Relaxed structures: C2HgN2Se2

In C2HgN2Se2, every Se atom was replaced by O, S or Te. Each began in the structure of C2HgN2Se2, and the atoms and the lattice relaxed within its symmetry.

C2HgN2Se2 (P21/c), relaxed in BEEF-vdW (VASP):
{"group": "P2_1/c", "cell": {"a": 6.231, "b": 4.461, "c": 12.835, "beta": 93.91}, "sites": [["C", "4e", 0.4479, 0.732, 0.1242], ["Hg", "2a", 0, 0, 0], ["N", "4e", 0.3681, 0.2376, 0.8865], ["Se", "4e", 0.1631, 0.6732, 0.1487]]}

C2HgN2Se2 (P21/c), relaxed in LDA (CP2K):
{"group": "P2_1/c", "cell": {"a": 5.98, "b": 4.135, "c": 11.088, "beta": 91.03}, "sites": [["C", "4e", 0.4527, 0.7049, 0.1302], ["Hg", "2a", 0, 0, 0], ["N", "4e", 0.355, 0.2488, 0.3787], ["Se", "4e", 0.1595, 0.624, 0.156]]}

C2HgN2S2 (P21/c), relaxed in HSE06+D3 (VASP):
{"group": "P2_1/c", "cell": {"a": 5.989, "b": 4.189, "c": 11.403, "beta": 90.82}, "sites": [["C", "4e", 0.4348, 0.733, 0.1239], ["Hg", "2a", 0, 0, 0], ["N", "4e", 0.3744, 0.2322, 0.8878], ["S", "4e", 0.1659, 0.6725, 0.1486]]}

C2HgN2S2 (P21/c), relaxed in rVV10 (our DFT code):
{"group": "P2_1/c", "cell": {"a": 6.047, "b": 4.106, "c": 10.935, "beta": 90.38}, "sites": [["C", "4e", 0.4367, 0.7184, 0.1283], ["Hg", "2a", 0, 0, 0], ["N", "4e", 0.3723, 0.2443, 0.8841], ["S", "4e", 0.168, 0.6516, 0.1556]]}

C2HgN2S2 (P21/c), relaxed in BEEF-vdW (VASP):
{"group": "P2_1/c", "cell": {"a": 6.109, "b": 4.326, "c": 12.062, "beta": 91.91}, "sites": [["C", "4e", 0.4343, 0.7423, 0.1231], ["Hg", "2a", 0, 0, 0], ["N", "4e", 0.3769, 0.2265, 0.8879], ["S", "4e", 0.1701, 0.6861, 0.1468]]}

C2HgN2Te2 (P21/c), unstable to distortion according to a learned potential, relaxed in rVV10 (our DFT code):
{"group": "P2_1/c", "cell": {"a": 6.081, "b": 4.583, "c": 13.014, "beta": 94.07}, "sites": [["C", "4e", 0.4787, 0.6561, 0.1385], ["Hg", "2a", 0, 0, 0], ["N", "4e", 0.3293, 0.1645, 0.3641], ["Te", "4e", 0.1391, 0.6187, 0.1537]]}

C2HgN2Te2 (P21/c), unstable to distortion according to a learned potential, relaxed in r2SCAN+D3(BJ) (our DFT code) (doubtful: it relaxed to a cell whose proportions differ from the given one's by over 8%):
{"group": "P2_1/c", "cell": {"a": 6.137, "b": 4.55, "c": 12.826, "beta": 94.46}, "sites": [["C", "4e", 0.4785, 0.6828, 0.1318], ["Hg", "2a", 0, 0, 0], ["N", "4e", 0.334, 0.1979, 0.3745], ["Te", "4e", 0.1519, 0.6355, 0.1521]]}

C2HgN2Te2 (P21/c), unstable to distortion according to a learned potential, relaxed in BEEF-vdW (VASP):
{"group": "P2_1/c", "cell": {"a": 6.172, "b": 4.754, "c": 14.497, "beta": 97.26}, "sites": [["C", "4e", 0.467, 0.6879, 0.1324], ["Hg", "2a", 0, 0, 0], ["N", "4e", 0.345, 0.1971, 0.3721], ["Te", "4e", 0.1363, 0.6565, 0.1472]]}

C2HgN2Te2 (P21/c), unstable to distortion according to a learned potential, relaxed in LDA (CP2K):
{"group": "P2_1/c", "cell": {"a": 5.917, "b": 4.433, "c": 12.69, "beta": 93.72}, "sites": [["C", "4e", 0.4793, 0.6417, 0.1387], ["Hg", "2a", 0, 0, 0], ["N", "4e", 0.3234, 0.1496, 0.3624], ["Te", "4e", 0.134, 0.6049, 0.1521]]}

C2HgN2S2 (P21/c), held on the lattice of C2HgN2Se2, relaxed in HSE06+D3 (VASP):
{"group": "P2_1/c", "cell": {"a": 6.114, "b": 4.318, "c": 12.003, "beta": 92.16}, "sites": [["C", "4e", 0.4362, 0.7497, 0.6182], ["Hg", "2a", 0, 0, 0], ["N", "4e", 0.3774, 0.218, 0.8937], ["S", "4e", 0.1736, 0.6931, 0.143]]}

C2HgN2S2 (P21/c), held on the lattice of C2HgN2Se2, relaxed in rVV10 (our DFT code):
{"group": "P2_1/c", "cell": {"a": 6.157, "b": 4.269, "c": 11.475, "beta": 91.71}, "sites": [["C", "4e", 0.4362, 0.7373, 0.1242], ["Hg", "2a", 0, 0, 0], ["N", "4e", 0.3769, 0.2236, 0.8873], ["S", "4e", 0.1726, 0.6693, 0.1493]]}

C2HgN2S2 (P21/c), held on the lattice of C2HgN2Se2, relaxed in r2SCAN+D3(BJ) (our DFT code):
{"group": "P2_1/c", "cell": {"a": 6.119, "b": 4.223, "c": 11.517, "beta": 91.95}, "sites": [["C", "4e", 0.4361, 0.7411, 0.121], ["Hg", "2a", 0, 0, 0], ["N", "4e", 0.3773, 0.2225, 0.8906], ["S", "4e", 0.1733, 0.6757, 0.1462]]}

C2HgN2S2 (P21/c), held on the lattice of C2HgN2Se2, relaxed in BEEF-vdW (VASP):
{"group": "P2_1/c", "cell": {"a": 6.229, "b": 4.459, "c": 12.842, "beta": 93.93}, "sites": [["C", "4e", 0.4378, 0.7347, 0.619], ["Hg", "2a", 0, 0, 0], ["N", "4e", 0.3778, 0.2095, 0.8925], ["S", "4e", 0.1798, 0.7174, 0.1432]]}
